Crystal record: Cd2Hg2ZnTe5 (Cm)

This crystal was modelled from Cd2Hg2ZnS5 (Cm; itself made from CdS by substitution) by replacing S by Te.

How was it computed?
Our DFT code relaxed the cell in r2SCAN, with our DFT code's soft PAW datasets, plane waves to 500 eV, Gaussian smearing of 0.02 eV. A copy was also relaxed with the hybrid HSE06 (our DFT code) and PBEsol (our DFT code).

Computing times, on virtual CPUs of a shared AMD EPYC server
Method | k-points | One run
r2SCAN (our DFT code) | 6×6×6 | 3.7 min on 2 CPUs
PBEsol (our DFT code) | 6×6×6 | 3 min on 1 CPU
r2SCAN+SOC (our DFT code) | 6×6×6 | 2.8 min on 12 CPUs
revPBE0 (our DFT code) | 4×4×4 | 85 s on 6 CPUs
HSE06 (our DFT code) | 4×4×4 | 72 s on 6 CPUs
One run is the wall time to compute the 10-atom cell from scratch, at fixed geometry with those k-points, plus any analysis of its bands, orbitals and charges, which differs between methods. Semilocal runs correct the energies, forces and stresses of revPBE0 (our DFT code) and HSE06 (our DFT code) for a coarse k-mesh, and a single run's time leaves them out.

Spin-orbit coupling is left out of the properties listed below, though the crystal holds Hg and Te. The HSE06 k-mesh is coarse, which can put its gap about 0.05 eV off.

Where are the atoms?
The crystal is monoclinic, Cm (No. 8), with a = 15.164 Å, b = 4.572 Å, c = 11.214 Å, β = 119.3°. Its sites are Te 2a (0.8021, 0, 0.4472), 2a (0.3888, 0, 0.8466), 2a (0.0028, 0, 0.2539), 2a (0.6110, 0, 0.6679), 2a (0.1948, 0, 0.0336); Zn 2a (0.1995, 0, 0.8003); Cd 2a (0.9955, 0, 0.9967), 2a (0.6032, 0, 0.4099); Hg 2a (0.7972, 0, 0.1908), 2a (0.4050, 0, 0.6031).

What does the calculation predict?
Method | Band gap (eV) | Formation energy (eV/atom) | Volume per atom (Å³) | Bulk modulus (GPa)
r2SCAN | 0.50 | −0.411 | 33.89 | n/a
HSE06 | 0.89 | −0.470 | 33.97 | n/a
PBEsol | 0.09 | −0.284 | 32.92 | 43

In r2SCAN the gap is direct; the valence edge is mainly Te p; the conduction edge is mainly Hg s and Te s. revPBE0 typically makes a semiconductor's gap 0.6 eV too wide. The hybrid revPBE0 in our DFT code disagrees on the band gap, giving 1.48 eV. VdW-DF2 in the program VASP disagrees on the volume per atom, giving 38.51 Å³.

What is known of its stability?
At 0 K, r2SCAN finds no imaginary vibration at the zone centre.